Relaxed structures: AlP

Films of AlP were cut with (10-10) or (11-20) faces. Each has the bulk's composition, and bare surfaces. The in-plane lattice was held at the bulk's, and all atoms relaxed.

The (10-10) surface of AlP (P63mc), 13.5 Å film, relaxed in PBE (Quantum ESPRESSO):
16
Lattice="3.8861 0 0 0 6.38 0 0 0 24.2187" pbc="T T F"
P 1.943 3.912 6.299
Al 1.943 6.052 7.03
Al 0 3.316 7.525
P 0 0.865 7.62
P 0 4.029 9.835
Al 0 0.042 9.898
P 1.943 0.858 11
Al 1.943 3.256 10.966
P 1.943 4.048 13.218
Al 1.943 0.066 13.253
Al 0 3.232 14.321
P 0 0.839 14.384
P 0 4.055 16.599
Al 0 0.126 16.693
Al 1.943 2.862 17.188
P 1.943 0.722 17.92

The (11-20) surface of AlP (P63mc), 11.7 Å film, relaxed in PBE (Quantum ESPRESSO):
24
Lattice="6.38 0 0 0 6.731 0 0 0 22.7157" pbc="T T F"
P 3.987 1.221 6.335
P 0.797 5.51 6.335
Al 6.162 0.755 6.967
Al 2.972 5.976 6.967
Al 3.257 2.214 8.359
P 0.846 2.253 8.442
Al 0.067 4.517 8.359
P 4.036 4.478 8.442
Al 0.055 1.13 10.411
P 4.035 1.126 10.358
P 0.845 5.605 10.358
Al 3.245 5.601 10.411
Al 3.245 2.235 12.304
Al 0.055 4.496 12.304
P 0.845 2.24 12.358
P 4.035 4.491 12.358
P 4.036 1.113 14.274
P 0.846 5.618 14.274
Al 0.067 1.151 14.357
Al 3.257 5.58 14.357
Al 2.972 2.61 15.749
Al 6.162 4.121 15.749
P 0.797 2.145 16.38
P 3.987 4.586 16.38
